Relaxed structures: Mg4Zn3O7

The amount of Ag in Mg4Zn3O7 was varied, by putting it in place of one Mg atom (site 3 of 4) in cells of 42 and 14 atoms. In each cell the atoms and the lattice relaxed.

Ag substituting for Mg (site 3 of 4) in Mg4Zn3O7 (R3m), 8.33% Ag, spin-polarized, relaxed in r2SCAN (VASP):
42
Lattice="4.5093 -2.6034 -0.0271 0.0104 5.225 0.0136 -1.5802 0.9123 17.1978" pbc="T T T"
Mg 4.483 -2.588 -0.025
Mg 2.977 0.03 -0.01
Mg 1.473 2.632 0.004
O 1.481 -0.855 1.176
O -0.027 1.755 1.187
O 2.986 1.767 1.173
Zn 2.983 -1.722 2.415
Zn 1.483 0.888 2.428
Zn -0.017 3.497 2.442
O -0.014 0.008 3.676
O 2.997 0.016 3.662
O 1.495 2.621 3.675
Zn 1.499 -0.866 4.901
Zn 0 1.744 4.915
Zn 3.009 1.75 4.902
O 2.994 -1.728 6.15
O 1.502 0.872 6.167
O 0.007 3.488 6.18
Mg -0.009 0.005 7.346
Mg 3.014 0.01 7.332
Mg 1.509 2.61 7.346
O 0.001 1.729 8.516
O 3.023 1.756 8.502
O 1.499 -0.866 8.557
Zn 2.994 -1.728 9.78
Zn 1.521 0.866 9.771
Zn 0.021 3.475 9.785
O 3.126 0.072 10.975
O 1.511 2.482 10.988
O -0.098 0.057 11.081
Ag 1.444 -0.834 12.284
Mg -0.041 1.794 12.313
Mg 2.945 1.76 12.299
O 2.964 -1.711 13.545
O 1.399 1.055 13.613
O -0.204 3.486 13.627
Mg -0.098 0.057 14.773
Mg 2.882 0.077 14.771
Mg 1.385 2.691 14.785
O 1.394 -0.805 15.956
O -0.114 1.801 16.008
O 2.903 1.82 15.994

Ag substituting for Mg (site 3 of 4) in Mg4Zn3O7 (R3m), 8.33% Ag, spin-polarized, relaxed in PBEsol (VASP):
42
Lattice="4.5166 -2.6077 -0.026 0.0098 5.2324 0.013 -1.5795 0.9119 17.1985" pbc="T T T"
Mg 4.495 -2.595 -0.016
Mg 2.987 0.027 -0.002
Mg 1.48 2.633 0.011
O 1.488 -0.859 1.188
O -0.023 1.755 1.198
O 2.995 1.767 1.185
Zn 2.99 -1.726 2.425
Zn 1.487 0.888 2.437
Zn -0.015 3.501 2.45
O -0.018 0.01 3.681
O 2.998 0.018 3.667
O 1.493 2.627 3.68
Zn 1.492 -0.861 4.904
Zn -0.011 1.753 4.918
Zn 3.003 1.758 4.905
O 2.992 -1.728 6.147
O 1.498 0.876 6.164
O 0 3.497 6.177
Mg -0.014 0.008 7.343
Mg 3.014 0.013 7.332
Mg 1.506 2.616 7.345
O -0.004 1.733 8.518
O 3.023 1.762 8.505
O 1.498 -0.865 8.555
Zn 2.999 -1.732 9.775
Zn 1.523 0.861 9.77
Zn 0.025 3.483 9.783
O 3.132 0.065 10.963
O 1.52 2.487 10.976
O -0.087 0.05 11.07
Ag 1.453 -0.839 12.282
Mg -0.036 1.794 12.306
Mg 2.955 1.759 12.293
O 2.975 -1.718 13.54
O 1.408 1.05 13.608
O -0.195 3.488 13.621
Mg -0.088 0.051 14.771
Mg 2.893 0.069 14.77
Mg 1.396 2.692 14.783
O 1.404 -0.811 15.961
O -0.106 1.799 16.01
O 2.916 1.818 15.997

Ag substituting for Mg (site 3 of 4) in Mg4Zn3O7 (R3m), 25% Ag, spin-polarized, relaxed in r2SCAN (VASP):
14
Lattice="-3.0296 -0.0151 0.0933 1.5017 -2.6011 0 0.9758 0.5634 17.6165" pbc="T T T"
Mg -0.24 -0.123 0.129
O -1.724 -0.98 1.373
Zn -0.183 -1.824 2.588
O -0.139 -0.065 3.797
Zn -1.621 -0.92 5.089
O -0.083 -1.767 6.315
Mg -0.038 -0.006 7.456
O -1.526 -0.866 8.696
Zn 0.05 -1.69 9.924
O 0.168 0.112 11.04
Ag 1.123 -1.07 12.637
O 0.594 0.359 14.225
Mg -0.848 -0.474 15.394
O 0.695 -1.317 16.582

Ag substituting for Mg (site 3 of 4) in Mg4Zn3O7 (R3m), 25% Ag, spin-polarized, relaxed in PBEsol (VASP):
14
Lattice="-3.0329 -0.0161 0.0938 1.5026 -2.6025 0 0.973 0.5618 17.5928" pbc="T T T"
Mg -0.242 -0.124 0.13
O -1.727 -0.982 1.379
Zn -0.186 -1.827 2.587
O -0.142 -0.066 3.796
Zn -1.627 -0.924 5.084
O -0.087 -1.77 6.306
Mg -0.041 -0.008 7.449
O -1.532 -0.869 8.693
Zn 0.056 -1.687 9.917
O 0.181 0.12 11.028
Ag 1.121 -1.072 12.616
O 0.584 0.353 14.191
Mg -0.856 -0.479 15.361
O 0.689 -1.322 16.557
